Relaxed structures: As2Te3

In As2Te3, one Te atom in 21 (6-fold site) was replaced by Be, B or Ca. All runs used one cell of 35 atoms, in which the atoms and the lattice relaxed.

Be substituting for Te (6-fold site) in As2Te3 (R-3m), 1 in 21, relaxed in r2SCAN+D3(BJ):
{"group": "R-3", "cell": {"a": 10.49, "c": 29.976}, "sites": [["As", "6c", 0, 0, 0.4123], ["As", "18f", 0.0352, 0.8293, 0.0475], ["As", "18f", 0.0504, 0.8038, 0.2673], ["Be", "3a", 0, 0, 0], ["Te", "6c", 0, 0, 0.2156], ["Te", "18f", 0.0463, 0.8182, 0.8883], ["Te", "18f", 0.0479, 0.8123, 0.6659], ["Te", "18f", 0.0538, 0.8081, 0.4551]]}

Be substituting for Te (6-fold site) in As2Te3 (R-3m), 1 in 21, relaxed in rVV10:
{"group": "R-3", "cell": {"a": 10.848, "c": 29.602}, "sites": [["As", "6c", 0, 0, 0.4121], ["As", "18f", 0.0425, 0.2056, 0.0483], ["As", "18f", 0.0487, 0.2472, 0.2637], ["Be", "3a", 0, 0, 0], ["Te", "6c", 0, 0, 0.2117], ["Te", "18f", 0.0462, 0.2287, 0.8843], ["Te", "18f", 0.0483, 0.2385, 0.665], ["Te", "18f", 0.0505, 0.2435, 0.4585]]}

Ca substituting for Te (6-fold site) in As2Te3 (R-3m), 1 in 21, relaxed in r2SCAN+D3(BJ):
35
Lattice="-1.8856 -10.6127 -0.0015 8.1989 -7.2018 0.0019 3.9927 4.6749 10.1452" pbc="T T T"
Te 4.239 -14.196 0.01
Te -0.025 -7.138 0.017
Te 4.134 -7.032 0.002
Te 2.064 -3.568 0.019
Ca 0.265 -0.938 0.099
As 2.291 -8.239 1.608
As 4.268 -11.92 1.715
As -0.07 -5.108 1.757
As 3.86 -4.631 1.776
As 6.393 -16.162 1.896
As 6.265 -8.17 2.464
As 1.937 -1.066 2.631
Te 1.975 -5.904 3.348
Te 6.106 -12.911 3.43
Te 4.068 -9.417 3.394
Te 4.101 -2.416 3.518
Te 6.218 -5.81 3.583
Te 0.103 -9.287 3.664
Te 8.122 -9.502 3.87
Te 4.184 -6.992 6.209
Te 8.2 -14.074 6.522
Te 2.034 -3.471 6.571
Te 4.025 -0.012 6.619
Te 6.088 -10.629 6.722
Te 6.192 -3.545 6.699
Te 8.173 -7.12 6.801
As 2.12 -8.095 7.477
As 3.999 -4.798 7.747
As 8.965 -12.262 8.239
As 6.361 -8.613 8.431
As 10.26 -8.114 8.36
As 6.194 -1.274 8.405
As 7.929 -4.974 8.455
Te 6.014 -5.93 10.11
Te 10.191 -5.949 10.088

Ca substituting for Te (6-fold site) in As2Te3 (R-3m), 1 in 21, relaxed in rVV10:
35
Lattice="-1.962 -10.8499 -0.021 8.4017 -7.3398 -0.0128 4.1098 4.806 10.0944" pbc="T T T"
Te 4.307 -14.5 -0.026
Te -0.04 -7.271 0.01
Te 4.227 -7.168 -0.005
Te 2.106 -3.596 0.004
Ca 0.163 -1.017 0.128
As 4.371 -12.189 1.743
As 2.344 -8.429 1.659
As 6.529 -16.479 1.811
As -0.069 -5.179 1.805
As 3.972 -4.719 1.817
As 6.376 -8.324 2.457
As 2.009 -1.069 2.592
Te 2.03 -6.008 3.424
Te 6.264 -13.214 3.478
Te 4.162 -9.621 3.478
Te 6.365 -5.893 3.588
Te 4.209 -2.443 3.587
Te 0.071 -9.485 3.672
Te 8.328 -9.68 3.857
Te 4.281 -7.137 6.138
Te 8.374 -14.334 6.385
Te 2.092 -3.543 6.482
Te 4.125 0.009 6.472
Te 6.239 -10.847 6.551
Te 8.369 -7.242 6.64
Te 6.331 -3.584 6.583
As 4.093 2.584 7.42
As 4.131 -4.88 7.73
As 9.135 -12.485 8.178
As 10.517 -8.319 8.216
As 6.491 -8.751 8.279
As 8.174 -5.042 8.343
As 6.361 -1.262 8.295
Te 6.184 -6.009 10.04
Te 10.447 -6.047 10.013
